Cubic NaSr2O6Cl from first principles

This crystal was built from NaSr2O6I (Fm-3m) by replacing I by Cl.

How was it computed?
PBEsol: plane-wave DFT (VASP), gave the structure
HSE06@PBE: hybrid DFT (GPAW), at the PBEsol geometry
MACE-MPA-0: machine-learned potential, relaxed for itself
PBE+D3(BJ): plane-wave DFT (GPAW), at the PBEsol geometry

Computing times, on virtual CPUs of a shared server
Method | k-points | One run
PBEsol (VASP) | 6×6×6 | not given
PBE+D3(BJ) (GPAW) | 6×6×6 | 3.1 min on 2 CPUs
HSE06@PBE (GPAW) | 3×3×3 | 1.8 min on 2 CPUs
MACE-MPA-0 | n/a | under 1 s on 1 CPU
One run is the wall time to compute the 10-atom cell from scratch, at fixed geometry with those k-points, plus any analysis of its bands, orbitals and charges, which differs between methods.

Where are the atoms?
The crystal is cubic, Fm-3m (No. 225), with a = 7.728 Å. Its sites are O 24e (0, 0, 0.217); Na 4b (0, 0, 1/2); Sr 8c (1/4, 1/4, 1/4); Cl 4a (0, 0, 0). Na has 6 O at 2.19 Å; Cl has 6 O at 1.68 Å.

What does the calculation predict?
Property | Method and value
Band gap (eV) | PBEsol gives 1.12, HSE06@PBE gives 3.17, PBE+D3(BJ) gives 1.27
Formation energy (eV/atom) | PBEsol gives −1.418, MACE-MPA-0 gives −1.205
Volume per atom (Å³) | PBEsol gives 11.54, MACE-MPA-0 gives 12.16
Harmonic-mean electron mass (m_e) | PBEsol gives 0.547
Highest TO phonon at Γ (cm⁻¹) | PBEsol gives 695, MACE-MPA-0 gives 635

In PBEsol the gap is direct; the valence edge is mainly O p; the conduction edge is mainly O p and Cl s.

What is known of its stability?
At 0 K, PBEsol finds no imaginary vibration at the zone centre, though MACE-MPA-0 finds it unstable against strain.